Relaxed structures: Nb3AsP2

Films of Nb3AsP2 with (010) faces were cut to different thicknesses. Each has the bulk's composition, and bare surfaces. Indices refer to the conventional cell of the ordered crystal (Fdd2). On the tetragonal axes of the simpler crystal in which P and As aren't told apart, (010) is of the type {110}. The in-plane lattice was held at the bulk's, and all atoms relaxed.

The (010) surface of Nb3AsP2 (Fdd2), 3.6 Å film, relaxed in r2SCAN (VASP):
6
Lattice="6.2507 0.0252 0 -1.8428 4.4068 0 0 0 15.4171" pbc="T T F"
P 3.028 2.606 6.299
Nb 4.768 0.785 6.868
As 1.011 0.423 7.709
Nb 1.057 3.031 7.709
Nb 3.907 2.843 8.549
P 3.982 0.325 9.118

The (010) surface of Nb3AsP2 (Fdd2), 3.6 Å film, relaxed in PBEsol (Quantum ESPRESSO):
6
Lattice="6.1651 0.0002 0 -1.8352 4.3885 0 0 0 15.4171" pbc="T T F"
P 2.953 2.597 6.314
Nb 4.714 0.814 6.884
As 1.014 0.424 7.709
Nb 0.977 2.987 7.709
Nb 3.89 2.784 8.533
P 3.923 0.279 9.103

The (010) surface of Nb3AsP2 (Fdd2), 7.1 Å film, relaxed in r2SCAN (VASP):
12
Lattice="6.2507 0.0252 0 -1.8428 4.4068 0 0 0 18.9817" pbc="T T F"
P 3.084 2.677 6.456
Nb 4.729 0.754 6.756
As 0.968 0.375 7.422
Nb 0.948 2.964 7.781
Nb 3.981 2.919 8.904
P 4.044 0.325 8.993
P -0.003 2.515 9.988
Nb 1.777 0.703 10.078
Nb 4.995 0.773 11.2
As 3.172 2.591 11.56
Nb 0.682 2.945 12.225
P 0.88 0.461 12.526

The (010) surface of Nb3AsP2 (Fdd2), 7.1 Å film, relaxed in PBEsol (Quantum ESPRESSO):
12
Lattice="6.1651 0.0002 0 -1.8352 4.3885 0 0 0 18.9817" pbc="T T F"
P 3.064 2.694 6.46
Nb 4.632 0.774 6.786
As 0.952 0.348 7.41
Nb 0.915 2.919 7.771
Nb 3.916 2.867 8.915
P 3.992 0.282 9.014
P -0.008 2.476 9.968
Nb 1.751 0.673 10.067
Nb 4.915 0.724 11.211
As 3.117 2.542 11.572
Nb 0.632 2.968 12.196
P 0.899 0.5 12.521

The (010) surface of Nb3AsP2 (Fdd2), 10.7 Å film, relaxed in r2SCAN (VASP):
18
Lattice="6.2507 0.0252 0 -1.8428 4.4068 0 0 0 22.5464" pbc="T T F"
P 3.031 2.637 6.469
Nb 4.762 0.74 6.737
As 0.986 0.385 7.435
Nb 0.936 2.964 7.822
Nb 4.004 2.943 8.846
P 4.051 0.348 8.972
Nb 1.749 0.705 10.043
P -0.023 2.576 10.095
Nb 4.955 0.778 11.273
As 3.087 2.585 11.273
P 0.896 0.378 12.451
Nb 0.809 2.953 12.503
P 4.014 0.436 13.574
Nb 3.985 2.986 13.7
Nb 1.846 0.788 14.724
As 0.046 2.635 15.111
Nb 4.793 0.667 15.809
P 3.085 2.509 16.078

The (010) surface of Nb3AsP2 (Fdd2), 10.7 Å film, relaxed in PBEsol (Quantum ESPRESSO):
18
Lattice="6.1651 0.0002 0 -1.8352 4.3885 0 0 0 22.5464" pbc="T T F"
P 2.984 2.592 6.506
Nb 4.691 0.725 6.747
As 0.985 0.383 7.428
Nb 0.896 2.934 7.836
Nb 3.937 2.899 8.861
P 4.002 0.327 8.982
Nb 1.722 0.693 10.041
P -0.027 2.562 10.106
Nb 4.879 0.751 11.273
As 3.033 2.557 11.273
P 0.887 0.376 12.44
Nb 0.785 2.934 12.506
P 3.961 0.425 13.564
Nb 3.911 2.961 13.685
Nb 1.801 0.771 14.71
As 0.047 2.627 15.119
Nb 4.729 0.636 15.799
P 3.024 2.498 16.041

The (010) surface of Nb3AsP2 (Fdd2), 14.3 Å film, relaxed in r2SCAN (VASP):
24
Lattice="6.2507 0.0252 0 -1.8428 4.4068 0 0 0 26.111" pbc="T T F"
P 3.027 2.647 6.448
Nb 4.743 0.741 6.728
As 0.979 0.393 7.423
Nb 0.929 2.965 7.811
Nb 4.003 2.933 8.822
P 4.055 0.342 8.973
Nb 1.753 0.697 10.039
P -0.032 2.564 10.074
Nb 4.949 0.772 11.286
As 3.098 2.59 11.255
Nb 0.84 2.967 12.447
P 0.91 0.391 12.456
P 4.036 0.404 13.656
Nb 3.966 2.979 13.664
Nb 1.824 0.759 14.825
As -0.027 2.577 14.856
P 3.094 2.577 16.037
Nb 4.879 0.71 16.072
P 0.929 0.329 17.138
Nb 0.878 2.92 17.29
Nb 4.054 2.978 18.3
As 4.105 0.406 18.688
Nb 1.618 0.728 19.383
P -0.098 2.634 19.663

The (010) surface of Nb3AsP2 (Fdd2), 14.3 Å film, relaxed in PBEsol (Quantum ESPRESSO):
24
Lattice="6.1651 0.0002 0 -1.8352 4.3885 0 0 0 26.111" pbc="T T F"
P 2.982 2.617 6.486
Nb 4.666 0.735 6.754
As 0.974 0.391 7.431
Nb 0.892 2.939 7.833
Nb 3.937 2.89 8.845
P 4.006 0.32 8.999
Nb 1.725 0.684 10.05
P -0.037 2.546 10.091
Nb 4.873 0.747 11.3
As 3.046 2.562 11.259
P 0.901 0.388 12.456
Nb 0.811 2.947 12.452
P 3.983 0.388 13.655
Nb 3.894 2.947 13.659
Nb 1.791 0.747 14.811
As -0.036 2.562 14.852
P 3.046 2.547 16.02
Nb 4.807 0.684 16.061
P 0.923 0.32 17.112
Nb 0.855 2.89 17.266
Nb 3.974 2.939 18.278
As 4.057 0.391 18.68
Nb 1.583 0.735 19.357
P -0.101 2.617 19.625
